Crystal record: Ca2LaInSe2S2 (P2/m)

This crystal was derived from Ca2LaInSe4 (P2/m) by replacing 50% of the Se by S in an ordered pattern.

Method
r2SCAN: meta-GGA DFT (VASP), gave the structure
HSE06: hybrid DFT (VASP), relaxed for itself
PBEsol: plane-wave DFT (VASP), relaxed for itself

Computing times, on virtual CPUs of a shared Intel Xeon server
Method | k-points | One run
r2SCAN (VASP) | 4×6×4 | 3.7 min on 2 CPUs
PBEsol (VASP) | 4×6×4 | 3.6 min on 1 CPU
SCAN (VASP) | 4×6×4 | 2.6 min on 4 CPUs
MS1 (VASP) | 4×6×4 | 4 min on 2 CPUs
r2SCAN0 (VASP) | 2×4×2 | 2.8 min on 16 CPUs
HSE06 (VASP) | 2×4×2 | 2.4 min on 16 CPUs
One run is the wall time to compute the 8-atom cell from scratch, at fixed geometry with those k-points, plus any analysis of its bands, orbitals and charges, which differs between methods. Semilocal runs correct the energies, forces and stresses of r2SCAN0 (VASP) and HSE06 (VASP) for a coarse k-mesh, and a single run's time leaves them out.

The formation energy's elemental references include the S8 molecule. The HSE06 k-mesh is coarse, which can put its gap about 0.1 eV off.

Structure
The crystal is monoclinic (P2/m). Its primitive cell in fractional coordinates:
a, b, c = 7.273, 4.234, 7.44 Å; α, β, γ = 90°, 108.74°, 90°
Ca 0 0 0
Ca 0 0.5 0.5
S 0.2454 0 0.7644
S 0.7546 0 0.2356
Se 0.2329 0.5 0.2327
Se 0.7671 0.5 0.7673
In 0.5 0 0.5
La 0.5 0.5 0

La has 4 S at 2.98 and 2 Se at 2.99 Å; In has 2 S at 3.11 and 4 Se at 3.12 Å.

Properties
Band gap (eV): r2SCAN gives 0.05, HSE06 gives 0.41, PBEsol gives 0.00
Formation energy (eV/atom): r2SCAN gives −1.915, HSE06 gives −1.815, PBEsol gives −1.672
Volume per atom (Å³): r2SCAN gives 27.12, HSE06 gives 27.12, PBEsol gives 25.93
Bulk modulus (GPa): r2SCAN gives 49, PBEsol gives 49
Harmonic-mean electron mass (m_e): HSE06 gives 0.518
Harmonic-mean hole mass (m_e): HSE06 gives 0.45

r2SCAN0 typically makes a semiconductor's gap 0.7 eV too wide. The hybrid r2SCAN0 in the program VASP disagrees on the band gap, giving 1.15 eV.

Stability
At 0 K, PBEsol finds no imaginary vibration at the zone centre. Its r2SCAN energy of mixing from Ca2LaInSe4 and Ca2LaInS4 in the P2/m structure is +8 meV/atom.